Relaxed structures: PbSiCSn

In PbSiCSn, every Pb atom was replaced by Ti, Nb or Hf. Each began in the structure of PbSiCSn, and the atoms and the lattice relaxed within its symmetry.

TiSiCSn (Pmm2), spin-polarized, unstable to distortion according to a learned potential, relaxed in rev-vdW-DF2 (VASP):
{"group": "Pmm2", "cell": {"a": 3.042, "b": 3.187, "c": 7.166}, "sites": [["C", "1b", 0, 0.5, 0.7207], ["Si", "1d", 0.5, 0.5, 0.5742], ["Sn", "1a", 0, 0, 0.9322], ["Ti", "1c", 0.5, 0, 0.2729]]}

HfSiCSn (Pmm2), unstable to distortion according to a learned potential, relaxed in rev-vdW-DF2 (VASP):
{"group": "Pmm2", "cell": {"a": 3.046, "b": 3.221, "c": 7.441}, "sites": [["C", "1b", 0, 0.5, 0.7223], ["Hf", "1c", 0.5, 0, 0.2728], ["Si", "1d", 0.5, 0.5, 0.5812], ["Sn", "1a", 0, 0, 0.9237]]}

HfSiCSn (Pmm2), held on the lattice of PbSiCSn, relaxed in rev-vdW-DF2 (VASP):
{"group": "Pmm2", "cell": {"a": 3.13, "b": 3.413, "c": 8.509}, "sites": [["C", "1b", 0, 0.5, 0.7132], ["Hf", "1c", 0.5, 0, 0.306], ["Si", "1d", 0.5, 0.5, 0.5875], ["Sn", "1a", 0, 0, 0.8933]]}
